Relaxed structures: Na4AgCl3Br2

In Na4AgCl3Br2, a fraction x of the Na atoms was replaced by Li. Every composition used one cell of 10 atoms with 4 of these sites, and the atoms and the lattice relaxed.

Na4AgCl3Br2 (Immm), relaxed in PBEsol:
{"group": "Immm", "cell": {"a": 4.028, "b": 5.721, "c": 20.043}, "sites": [["Ag", "2a", 0, 0, 0], ["Br", "4j", 0, 0.5, 0.1993], ["Cl", "2d", 0, 0.5, 0], ["Cl", "4j", 0, 0.5, 0.4081], ["Na", "4i", 0, 0, 0.1918], ["Na", "4i", 0, 0, 0.4066]]}
